Relaxed structures: Cd4S3Te

The amount of I in Cd4S3Te was varied, by putting it in place of one S atom (site 2 of 2) in cells of 32 and 16 atoms. In each cell the atoms and the lattice relaxed.

I substituting for S (site 2 of 2) in Cd4S3Te (Amm2), 8.33% I, relaxed in PBE (VASP):
{"group": "Imm2", "cell": {"a": 8.713, "b": 17.501, "c": 12.373}, "sites": [["Cd", "4c", 0.2323, 0, 0.2203], ["Cd", "4c", 0.2327, 0, 0.7437], ["Cd", "4d", 0, 0.1247, 0.9925], ["Cd", "4d", 0, 0.1278, 0.5165], ["Cd", "4d", 0, 0.3555, 0.023], ["Cd", "4d", 0, 0.3755, 0.5132], ["Cd", "8e", 0.2322, 0.2522, 0.7448], ["I", "2b", 0, 0.5, 0.878], ["S", "2a", 0, 0, 0.875], ["S", "4d", 0, 0.2498, 0.8764], ["S", "8e", 0.2459, 0.1272, 0.1201], ["S", "8e", 0.2475, 0.1267, 0.6305], ["Te", "2a", 0, 0, 0.3774], ["Te", "2b", 0, 0.5, 0.372], ["Te", "4d", 0, 0.2499, 0.3724]]}

I substituting for S (site 2 of 2) in Cd4S3Te (Amm2), 16.7% I, relaxed in PBE (VASP):
16
Lattice="-6.2856 -4.4265 -4.3862 -6.2856 4.4265 4.3862 -6.2856 4.4265 -4.3862" pbc="T T T"
S -10.997 -0.019 -6.564
S -7.879 -2.213 -4.386
Cd -12.403 0.064 -4.386
Te -14.208 2.213 -4.386
I -7.804 2.213 -4.386
Cd -12.403 4.363 -4.386
Cd -3.448 -2.213 -2.331
S -10.997 -0.019 -2.209
S -4.711 0.019 -2.178
S -10.997 4.445 -2.209
Cd -9.734 2.213 -2.055
Cd -3.237 2.213 -2.032
Cd -12.351 0.349 0
Te -7.809 2.213 0
Cd -12.351 4.078 0
Cd -3.237 2.213 2.032
